Relaxed structures: In3Ga2P4As

Biaxial strain was applied to In3Ga2P4As in the (001) plane. Positive strain is tensile. Indices refer to the conventional cell of the ordered crystal (Imm2). On the tetragonal axes of the simpler crystal in which P and As aren't told apart, (001) is of the type {001}. The atoms and the rest of the lattice relaxed, so that the only stress is the imposed one.

In3Ga2P4As (Imm2), relaxed in HSE06 (our DFT code):
{"group": "Imm2", "cell": {"a": 4.063, "b": 4.073, "c": 29.007}, "sites": [["As", "2a", 0, 0, 0.7562], ["Ga", "2b", 0, 0.5, 0.8041], ["Ga", "2b", 0, 0.5, 0.9985], ["In", "2b", 0, 0.5, 0.2001], ["In", "2b", 0, 0.5, 0.4014], ["In", "2b", 0, 0.5, 0.5957], ["P", "2a", 0, 0, 0.148], ["P", "2a", 0, 0, 0.3489], ["P", "2a", 0, 0, 0.5432], ["P", "2a", 0, 0, 0.954]]}

In3Ga2P4As (Imm2), relaxed in r2SCAN (our DFT code):
{"group": "Imm2", "cell": {"a": 4.062, "b": 4.072, "c": 28.98}, "sites": [["As", "2b", 0, 0.5, 0.7565], ["Ga", "2a", 0, 0, 0.8041], ["Ga", "2a", 0, 0, 0.9985], ["In", "2a", 0, 0, 0.2003], ["In", "2a", 0, 0, 0.4014], ["In", "2a", 0, 0, 0.5955], ["P", "2b", 0, 0.5, 0.148], ["P", "2b", 0, 0.5, 0.3487], ["P", "2b", 0, 0.5, 0.5429], ["P", "2b", 0, 0.5, 0.9541]]}

In3Ga2P4As (Imm2), relaxed in r2SCAN+rVV10 (our DFT code):
{"group": "Imm2", "cell": {"a": 4.048, "b": 4.058, "c": 28.884}, "sites": [["As", "2b", 0, 0.5, 0.7565], ["Ga", "2a", 0, 0, 0.8041], ["Ga", "2a", 0, 0, 0.9984], ["In", "2a", 0, 0, 0.2003], ["In", "2a", 0, 0, 0.4014], ["In", "2a", 0, 0, 0.5955], ["P", "2b", 0, 0.5, 0.148], ["P", "2b", 0, 0.5, 0.3487], ["P", "2b", 0, 0.5, 0.5429], ["P", "2b", 0, 0.5, 0.9541]]}

In3Ga2P4As (Imm2), relaxed in r2SCAN-L (VASP):
{"group": "Imm2", "cell": {"a": 4.068, "b": 4.077, "c": 29.001}, "sites": [["As", "2a", 0, 0, 0.7566], ["Ga", "2b", 0, 0.5, 0.8044], ["Ga", "2b", 0, 0.5, 0.9985], ["In", "2b", 0, 0.5, 0.2001], ["In", "2b", 0, 0.5, 0.4015], ["In", "2b", 0, 0.5, 0.5953], ["P", "2a", 0, 0, 0.1478], ["P", "2a", 0, 0, 0.3489], ["P", "2a", 0, 0, 0.5427], ["P", "2a", 0, 0, 0.9542]]}

In3Ga2P4As (Imm2), -0.5% biaxial strain in the (001) plane, relaxed in HSE06 (our DFT code):
{"group": "Imm2", "cell": {"a": 4.043, "b": 4.053, "c": 29.147}, "sites": [["As", "2b", 0, 0.5, 0.7562], ["Ga", "2a", 0, 0, 0.8041], ["Ga", "2a", 0, 0, 0.9985], ["In", "2a", 0, 0, 0.2001], ["In", "2a", 0, 0, 0.4014], ["In", "2a", 0, 0, 0.5957], ["P", "2b", 0, 0.5, 0.148], ["P", "2b", 0, 0.5, 0.3489], ["P", "2b", 0, 0.5, 0.5432], ["P", "2b", 0, 0.5, 0.954]]}

In3Ga2P4As (Imm2), -0.5% biaxial strain in the (001) plane, relaxed in PBEsol (our DFT code):
{"group": "Imm2", "cell": {"a": 4.029, "b": 4.04, "c": 28.981}, "sites": [["As", "2b", 0, 0.5, 0.7564], ["Ga", "2a", 0, 0, 0.8042], ["Ga", "2a", 0, 0, 0.9985], ["In", "2a", 0, 0, 0.2001], ["In", "2a", 0, 0, 0.4014], ["In", "2a", 0, 0, 0.5955], ["P", "2b", 0, 0.5, 0.1479], ["P", "2b", 0, 0.5, 0.3488], ["P", "2b", 0, 0.5, 0.543], ["P", "2b", 0, 0.5, 0.9541]]}

In3Ga2P4As (Imm2), -0.5% biaxial strain in the (001) plane, relaxed in r2SCAN (our DFT code):
{"group": "Imm2", "cell": {"a": 4.042, "b": 4.052, "c": 29.122}, "sites": [["As", "2a", 0, 0, 0.7565], ["Ga", "2b", 0, 0.5, 0.8041], ["Ga", "2b", 0, 0.5, 0.9985], ["In", "2b", 0, 0.5, 0.2003], ["In", "2b", 0, 0.5, 0.4014], ["In", "2b", 0, 0.5, 0.5956], ["P", "2a", 0, 0, 0.148], ["P", "2a", 0, 0, 0.3487], ["P", "2a", 0, 0, 0.5429], ["P", "2a", 0, 0, 0.9541]]}

In3Ga2P4As (Imm2), -0.5% biaxial strain in the (001) plane, relaxed in r2SCAN+rVV10 (our DFT code):
{"group": "Imm2", "cell": {"a": 4.028, "b": 4.038, "c": 29.03}, "sites": [["As", "2a", 0, 0, 0.7565], ["Ga", "2b", 0, 0.5, 0.8041], ["Ga", "2b", 0, 0.5, 0.9984], ["In", "2b", 0, 0.5, 0.2003], ["In", "2b", 0, 0.5, 0.4013], ["In", "2b", 0, 0.5, 0.5956], ["P", "2a", 0, 0, 0.148], ["P", "2a", 0, 0, 0.3487], ["P", "2a", 0, 0, 0.5429], ["P", "2a", 0, 0, 0.9541]]}

In3Ga2P4As (Imm2), -0.5% biaxial strain in the (001) plane, relaxed in r2SCAN-L (VASP):
{"group": "Imm2", "cell": {"a": 4.048, "b": 4.057, "c": 29.141}, "sites": [["As", "2a", 0, 0, 0.7566], ["Ga", "2b", 0, 0.5, 0.8044], ["Ga", "2b", 0, 0.5, 0.9985], ["In", "2b", 0, 0.5, 0.2001], ["In", "2b", 0, 0.5, 0.4015], ["In", "2b", 0, 0.5, 0.5954], ["P", "2a", 0, 0, 0.1478], ["P", "2a", 0, 0, 0.3488], ["P", "2a", 0, 0, 0.5428], ["P", "2a", 0, 0, 0.9542]]}

In3Ga2P4As (Imm2), -1% biaxial strain in the (001) plane, relaxed in HSE06 (our DFT code):
{"group": "Imm2", "cell": {"a": 4.023, "b": 4.032, "c": 29.286}, "sites": [["As", "2a", 0, 0, 0.7562], ["Ga", "2b", 0, 0.5, 0.8041], ["Ga", "2b", 0, 0.5, 0.9985], ["In", "2b", 0, 0.5, 0.2001], ["In", "2b", 0, 0.5, 0.4014], ["In", "2b", 0, 0.5, 0.5957], ["P", "2a", 0, 0, 0.148], ["P", "2a", 0, 0, 0.3488], ["P", "2a", 0, 0, 0.5432], ["P", "2a", 0, 0, 0.954]]}

In3Ga2P4As (Imm2), -1% biaxial strain in the (001) plane, relaxed in PBEsol (our DFT code):
{"group": "Imm2", "cell": {"a": 4.009, "b": 4.019, "c": 29.126}, "sites": [["As", "2b", 0, 0.5, 0.7564], ["Ga", "2a", 0, 0, 0.8042], ["Ga", "2a", 0, 0, 0.9985], ["In", "2a", 0, 0, 0.2001], ["In", "2a", 0, 0, 0.4014], ["In", "2a", 0, 0, 0.5955], ["P", "2b", 0, 0.5, 0.1479], ["P", "2b", 0, 0.5, 0.3488], ["P", "2b", 0, 0.5, 0.543], ["P", "2b", 0, 0.5, 0.9541]]}

In3Ga2P4As (Imm2), -1% biaxial strain in the (001) plane, relaxed in r2SCAN (our DFT code):
{"group": "Imm2", "cell": {"a": 4.022, "b": 4.032, "c": 29.263}, "sites": [["As", "2b", 0, 0.5, 0.7565], ["Ga", "2a", 0, 0, 0.8041], ["Ga", "2a", 0, 0, 0.9985], ["In", "2a", 0, 0, 0.2003], ["In", "2a", 0, 0, 0.4013], ["In", "2a", 0, 0, 0.5956], ["P", "2b", 0, 0.5, 0.148], ["P", "2b", 0, 0.5, 0.3487], ["P", "2b", 0, 0.5, 0.5429], ["P", "2b", 0, 0.5, 0.9541]]}

In3Ga2P4As (Imm2), -1% biaxial strain in the (001) plane, relaxed in r2SCAN+rVV10 (our DFT code):
{"group": "Imm2", "cell": {"a": 4.007, "b": 4.018, "c": 29.175}, "sites": [["As", "2b", 0, 0.5, 0.7565], ["Ga", "2a", 0, 0, 0.8041], ["Ga", "2a", 0, 0, 0.9984], ["In", "2a", 0, 0, 0.2003], ["In", "2a", 0, 0, 0.4013], ["In", "2a", 0, 0, 0.5956], ["P", "2b", 0, 0.5, 0.1481], ["P", "2b", 0, 0.5, 0.3486], ["P", "2b", 0, 0.5, 0.5429], ["P", "2b", 0, 0.5, 0.9541]]}

In3Ga2P4As (Imm2), -1% biaxial strain in the (001) plane, relaxed in r2SCAN-L (VASP):
{"group": "Imm2", "cell": {"a": 4.027, "b": 4.037, "c": 29.285}, "sites": [["As", "2a", 0, 0, 0.7566], ["Ga", "2b", 0, 0.5, 0.8044], ["Ga", "2b", 0, 0.5, 0.9984], ["In", "2b", 0, 0.5, 0.2001], ["In", "2b", 0, 0.5, 0.4014], ["In", "2b", 0, 0.5, 0.5954], ["P", "2a", 0, 0, 0.1478], ["P", "2a", 0, 0, 0.3488], ["P", "2a", 0, 0, 0.5428], ["P", "2a", 0, 0, 0.9542]]}

In3Ga2P4As (Imm2), -1.5% biaxial strain in the (001) plane, relaxed in HSE06 (our DFT code):
{"group": "Imm2", "cell": {"a": 4.003, "b": 4.012, "c": 29.424}, "sites": [["As", "2b", 0, 0.5, 0.7562], ["Ga", "2a", 0, 0, 0.8041], ["Ga", "2a", 0, 0, 0.9985], ["In", "2a", 0, 0, 0.2001], ["In", "2a", 0, 0, 0.4014], ["In", "2a", 0, 0, 0.5957], ["P", "2b", 0, 0.5, 0.148], ["P", "2b", 0, 0.5, 0.3488], ["P", "2b", 0, 0.5, 0.5432], ["P", "2b", 0, 0.5, 0.954]]}

In3Ga2P4As (Imm2), -1.5% biaxial strain in the (001) plane, relaxed in PBEsol (our DFT code):
{"group": "Imm2", "cell": {"a": 3.989, "b": 3.999, "c": 29.271}, "sites": [["As", "2a", 0, 0, 0.7564], ["Ga", "2b", 0, 0.5, 0.8042], ["Ga", "2b", 0, 0.5, 0.9985], ["In", "2b", 0, 0.5, 0.2001], ["In", "2b", 0, 0.5, 0.4014], ["In", "2b", 0, 0.5, 0.5956], ["P", "2a", 0, 0, 0.148], ["P", "2a", 0, 0, 0.3488], ["P", "2a", 0, 0, 0.543], ["P", "2a", 0, 0, 0.9541]]}

In3Ga2P4As (Imm2), -1.5% biaxial strain in the (001) plane, relaxed in r2SCAN (our DFT code):
{"group": "Imm2", "cell": {"a": 4.001, "b": 4.011, "c": 29.403}, "sites": [["As", "2b", 0, 0.5, 0.7565], ["Ga", "2a", 0, 0, 0.8041], ["Ga", "2a", 0, 0, 0.9985], ["In", "2a", 0, 0, 0.2003], ["In", "2a", 0, 0, 0.4013], ["In", "2a", 0, 0, 0.5956], ["P", "2b", 0, 0.5, 0.1481], ["P", "2b", 0, 0.5, 0.3486], ["P", "2b", 0, 0.5, 0.5429], ["P", "2b", 0, 0.5, 0.9541]]}

In3Ga2P4As (Imm2), -1.5% biaxial strain in the (001) plane, relaxed in r2SCAN+rVV10 (our DFT code):
{"group": "Imm2", "cell": {"a": 3.987, "b": 3.997, "c": 29.318}, "sites": [["As", "2a", 0, 0, 0.7565], ["Ga", "2b", 0, 0.5, 0.8041], ["Ga", "2b", 0, 0.5, 0.9984], ["In", "2b", 0, 0.5, 0.2003], ["In", "2b", 0, 0.5, 0.4013], ["In", "2b", 0, 0.5, 0.5956], ["P", "2a", 0, 0, 0.1481], ["P", "2a", 0, 0, 0.3486], ["P", "2a", 0, 0, 0.5429], ["P", "2a", 0, 0, 0.9541]]}

In3Ga2P4As (Imm2), -1.5% biaxial strain in the (001) plane, relaxed in r2SCAN-L (VASP):
{"group": "Imm2", "cell": {"a": 4.007, "b": 4.017, "c": 29.428}, "sites": [["As", "2b", 0, 0.5, 0.7566], ["Ga", "2a", 0, 0, 0.8044], ["Ga", "2a", 0, 0, 0.9984], ["In", "2a", 0, 0, 0.2002], ["In", "2a", 0, 0, 0.4014], ["In", "2a", 0, 0, 0.5954], ["P", "2b", 0, 0.5, 0.1479], ["P", "2b", 0, 0.5, 0.3488], ["P", "2b", 0, 0.5, 0.5428], ["P", "2b", 0, 0.5, 0.9542]]}

In3Ga2P4As (Imm2), -1.5% biaxial strain in the (001) plane, other dimensions held, relaxed in HSE06 (our DFT code):
{"group": "Imm2", "cell": {"a": 4.003, "b": 4.012, "c": 29.007}, "sites": [["As", "2a", 0, 0, 0.7563], ["Ga", "2b", 0, 0.5, 0.8041], ["Ga", "2b", 0, 0.5, 0.9985], ["In", "2b", 0, 0.5, 0.2001], ["In", "2b", 0, 0.5, 0.4014], ["In", "2b", 0, 0.5, 0.5957], ["P", "2a", 0, 0, 0.148], ["P", "2a", 0, 0, 0.3488], ["P", "2a", 0, 0, 0.5431], ["P", "2a", 0, 0, 0.954]]}

In3Ga2P4As (Imm2), -1.5% biaxial strain in the (001) plane, other dimensions held, relaxed in PBEsol (our DFT code):
{"group": "Imm2", "cell": {"a": 3.989, "b": 3.999, "c": 28.834}, "sites": [["As", "2b", 0, 0.5, 0.7565], ["Ga", "2a", 0, 0, 0.8043], ["Ga", "2a", 0, 0, 0.9984], ["In", "2a", 0, 0, 0.2002], ["In", "2a", 0, 0, 0.4014], ["In", "2a", 0, 0, 0.5955], ["P", "2b", 0, 0.5, 0.1479], ["P", "2b", 0, 0.5, 0.3488], ["P", "2b", 0, 0.5, 0.5429], ["P", "2b", 0, 0.5, 0.9542]]}

In3Ga2P4As (Imm2), -1.5% biaxial strain in the (001) plane, other dimensions held, relaxed in r2SCAN (our DFT code):
{"group": "Imm2", "cell": {"a": 4.001, "b": 4.011, "c": 28.981}, "sites": [["As", "2b", 0, 0.5, 0.7566], ["Ga", "2a", 0, 0, 0.8042], ["Ga", "2a", 0, 0, 0.9984], ["In", "2a", 0, 0, 0.2003], ["In", "2a", 0, 0, 0.4013], ["In", "2a", 0, 0, 0.5955], ["P", "2b", 0, 0.5, 0.148], ["P", "2b", 0, 0.5, 0.3486], ["P", "2b", 0, 0.5, 0.5428], ["P", "2b", 0, 0.5, 0.9542]]}

In3Ga2P4As (Imm2), -1.5% biaxial strain in the (001) plane, other dimensions held, relaxed in r2SCAN+rVV10 (our DFT code):
{"group": "Imm2", "cell": {"a": 3.987, "b": 3.997, "c": 28.884}, "sites": [["As", "2a", 0, 0, 0.7566], ["Ga", "2b", 0, 0.5, 0.8042], ["Ga", "2b", 0, 0.5, 0.9984], ["In", "2b", 0, 0.5, 0.2003], ["In", "2b", 0, 0.5, 0.4013], ["In", "2b", 0, 0.5, 0.5955], ["P", "2a", 0, 0, 0.148], ["P", "2a", 0, 0, 0.3486], ["P", "2a", 0, 0, 0.5428], ["P", "2a", 0, 0, 0.9542]]}

In3Ga2P4As (Imm2), -1.5% biaxial strain in the (001) plane, other dimensions held, relaxed in r2SCAN-L (VASP):
{"group": "Imm2", "cell": {"a": 4.007, "b": 4.017, "c": 29.012}, "sites": [["As", "2a", 0, 0, 0.7567], ["Ga", "2b", 0, 0.5, 0.8044], ["Ga", "2b", 0, 0.5, 0.9984], ["In", "2b", 0, 0.5, 0.2001], ["In", "2b", 0, 0.5, 0.4015], ["In", "2b", 0, 0.5, 0.5953], ["P", "2a", 0, 0, 0.1478], ["P", "2a", 0, 0, 0.3488], ["P", "2a", 0, 0, 0.5427], ["P", "2a", 0, 0, 0.9542]]}
